LaY3As4 (Cmmm)

The starting structure is a calculated one from the Alexandria database (agm006011816).

Method
Structure relaxed by r2SCAN in the program VASP. Relaxed separately: PBEsol (VASP) and the machine-learned potential PET-OMat-S.

Computing times, on virtual CPUs of a shared Intel Xeon server
Method | k-points | One run
r2SCAN (VASP) | 6×6×9 | not given
r2SCAN (GPAW) | 6×6×9 | 7.8 min on 8 CPUs
PBEsol (VASP) | 6×6×9 | not given
TM (VASP) | 6×6×9 | not given
HSE06 (VASP) | 6×6×8 | not given
PET-OMat-S | n/a | under 1 s on 1 CPU
One run is the wall time to compute the 8-atom cell from scratch, at fixed geometry with those k-points, plus any analysis of its bands, orbitals and charges, which differs between methods. HSE06 (VASP) takes its exact exchange from every second k-point along each axis.

The density of states is a broadened average over interpolated bands, and can be 20% or more from the value at the Fermi level itself.

Structure
data_LaY3As4
_symmetry_space_group_name_H-M 'Cmmm'
_symmetry_Int_Tables_number 65
_cell_length_a 8.375
_cell_length_b 11.841
_cell_length_c 4.189
_cell_angle_alpha 90
_cell_angle_beta 90
_cell_angle_gamma 90
loop_
_atom_site_label
_atom_site_fract_x
_atom_site_fract_y
_atom_site_fract_z
As1 0.259 0 0.5
As2 0 0.2544 0
Y1 0 0.5 0
Y2 0.25 0.25 0.5
La1 0 0 0

Properties
Formation energy (eV/atom): r2SCAN gives −1.829, PBEsol gives −1.558, PET-OMat-S gives −1.545
Volume per atom (Å³): r2SCAN gives 25.96, PBEsol gives 24.95, PET-OMat-S gives 26.00
Bulk modulus (GPa): PET-OMat-S gives 70
Density of states at E_F (states/eV per atom): r2SCAN gives 0.06, PBEsol gives 0.12

It has no band gap in r2SCAN, and the states at the Fermi level are mainly As p and Y d. It has none in HSE06 either.

Stability
At 0 K, PET-OMat-S finds no imaginary vibration in a supercell of 16 atoms.